Crystal record: In2B4N3P3 (C222)

In2B4N3P3 was derived from Al2B4N3P3 (C222; itself made from BP by substitution) by replacing Al by In.

Method
Structure relaxed by r2SCAN in the program VASP. Also run on that structure: the hybrid HSE06 (VASP). Relaxed separately: PBEsol (VASP) and the machine-learned potential PET-OMAD-S.

Computing times, on virtual CPUs of a shared Intel Xeon server
Method | k-points | One run
r2SCAN (VASP) | 8×8×9 | 4.2 min on 6 CPUs
PBEsol (VASP) | 8×8×9 | 5.3 min on 2 CPUs
TM (VASP) | 8×8×9 | 70 min on 2 CPUs
HSE06 (VASP) | 8×8×8 | 2.8 h on 16 CPUs
PET-OMAD-S | n/a | under 1 s on 1 CPU
One run is the wall time to compute the 12-atom cell from scratch, at fixed geometry with those k-points, plus any analysis of its bands, orbitals and charges, which differs between methods. HSE06 (VASP) takes its exact exchange from every second k-point along each axis.

A machine-learned potential finds that this structure, once disturbed, distorts and gains at least 118 meV per atom. The formation energy's elemental references include orthorhombic P. HSE06 tends to make a metal's bands too wide and its moments too large, so a GGA is often nearer to measurement. The density of states is a broadened average over interpolated bands, and can be 20% or more from the value at the Fermi level itself.

Structure
The crystal is orthorhombic (C222). Its primitive cell in fractional coordinates:
a, b, c = 7.84, 7.84, 4.15 Å; α, β, γ = 90°, 90°, 146.31°
B 0.2497 0.1166 0.7482
B 0.1166 0.2497 0.2518
B 0.8834 0.7503 0.2518
B 0.7503 0.8834 0.7482
N 0 0 0
N 0.8854 0.1146 0.5
N 0.1146 0.8854 0.5
In 0.5 0 0.32
In 0 0.5 0.68
P 0.6365 0.3635 0
P 0.5 0.5 0.5
P 0.3635 0.6365 0

Properties
Property | r2SCAN | HSE06 | PBEsol | PET-OMAD-S
Formation energy (eV/atom) | −0.094 | n/a | −0.113 | −0.123
Volume per atom (Å³) | 11.79 | n/a | 11.72 | 11.76
Density of states within 0.4 eV of E_F (states/eV per atom) | 0.14 | 0.07 | 0.22 | n/a
Highest phonon at Γ (cm⁻¹) | n/a | n/a | 1015 | 1015

It has no band gap in r2SCAN, and the states at the Fermi level are mainly N p and P p. It has none in HSE06 either.

Stability
At 0 K, PBEsol finds it unstable, with imaginary vibration at the zone centre (down to 86i cm⁻¹).